Magnetic moments of Na2Fe2F7 (Imm2)

The starting structure is Materials Project mp-1210473.

Method
VASP relaxed the atoms and the lattice in PBE+U, with PBE PAW potentials (F, Na_pv, Fe_pv), a 520 eV cutoff, Gaussian smearing of 0.05 eV, U = 5.3 eV on Fe d and 4×4×4 k-points along the computed cell's own vectors. r2SCAN was run once at that geometry, with no U, from the same starting spins. The spins are collinear and spin–orbit coupling is left out, so no moment has an orbital part. An atom's moment is the part within a sphere round it, so the atoms' moments needn't add up to the cell's. In a test, such moments on V to Ni lay typically 0.2 to 0.4 μB from measured ordered moments. In a test, a search of spin orders like the one below ended with antiparallel spins for three in four known antiferromagnets, and with parallel ones for seven in eight ferromagnets.

Computing times, on virtual CPUs of a shared Intel Xeon server
Method | k-points | Work | Runs | Total CPU time
PBE+U (VASP) | 4×4×4 | 1 cell of 22 atoms, relaxed | 10 | 47 h
r2SCAN (VASP) | 4×4×4 | 1 cell of 22 atoms, fixed geometry | 1 | 13 h
A total includes any relaxation, mostly from another method's geometry, and further runs for band edges, spin states, other properties or references, whose cells and meshes can differ.

The relaxed crystal lies within 0.1 Å of the higher symmetry Imma. In a test of crystals so near a higher symmetry, about one in twenty had stopped over 1 meV per atom short of its minimum. The PBE+U formation energy is against the pure elements, each relaxed by the same method but with no U on Fe. It includes the fitted corrections of Wang et al. (2021) that the Materials Project uses: −0.462 eV for each F and −2.256 eV for each Fe. In a test on known compounds, such values lay typically 0.05 eV per atom from measured enthalpies, and over 0.18 in one case of ten. It doesn't show whether the crystal is stable against other compounds.

Structure
The crystal is orthorhombic (Imm2). Its 22-atom cell in JSON:
{"lattice_angstrom": [[-3.6668, 5.3332, 3.8339], [3.6668, -5.3332, 3.8339], [3.6668, 5.3332, -3.8339]], "species": ["F", "F", "F", "F", "F", "F", "F", "F", "F", "F", "F", "F", "F", "F", "Na", "Na", "Na", "Na", "Fe", "Fe", "Fe", "Fe"], "fractional": [[0.5301, 0.8676, 0.6625], [0.2052, 0.8676, 0.3375], [0.2126, 0.3798, 0.4387], [0.9411, 0.7739, 0.5613], [0.9411, 0.3798, 0.1672], [0.2126, 0.7739, 0.8328], [0.5624, 0.5009, 0.6673], [0.8335, 0.8951, 0.3327], [0.8335, 0.5009, 0.9385], [0.5624, 0.8951, 0.0615], [0.9986, 0.9986, 0.0], [0.2457, 0.4079, 0.8378], [0.57, 0.4079, 0.1622], [0.776, 0.276, 0.5], [0.8883, 0.1374, 0.751], [0.3864, 0.1374, 0.249], [0.3902, 0.1401, 0.75], [0.3902, 0.6402, 0.25], [0.3876, 0.6377, 0.75], [0.8877, 0.6377, 0.25], [0.8876, 0.6374, 0.7498], [0.8876, 0.1377, 0.2502]]}

Spin moments in μB, in the same order of atoms:
PBE+U: 0.08 0.08 0.06 0.06 0.06 0.06 0.06 0.06 0.06 0.06 −0.04 0.08 0.08 −0.05 0.00 0.00 0.00 0.00 4.42 4.42 −3.76 −3.76
r2SCAN: 0.08 0.08 0.04 0.04 0.04 0.04 0.04 0.04 0.04 0.04 −0.09 0.08 0.08 −0.09 0.00 0.00 0.00 0.00 4.15 4.15 −3.87 −3.87

Results
Property | Method and value
Net spin moment of the 22-atom cell | PBE+U gives 2.00 μB, r2SCAN gives 1.01 μB
Formation energy | PBE+U gives −2.798 eV/atom
Volume | PBE+U gives 13.63 Å³ per atom

In PBE+U the state given has antiparallel spins that don't cancel, and a gap at the computed k-points. Its spins started with sizes of 5 μB on Fe. The crystal was first relaxed from a start with parallel spins, and one other pattern of signs was then tried at that geometry. That lay 18 meV per atom of Fe below the first state, so it was relaxed in its turn and is the one given. The first had parallel spins, with a net moment of 18.00 μB for this cell. An order that wasn't tried may lie lower. The relaxation kept the symmetry of the atoms and their starting spins. Any distortions of under 0.02 Å were then averaged out. r2SCAN reached another spin state than PBE+U did.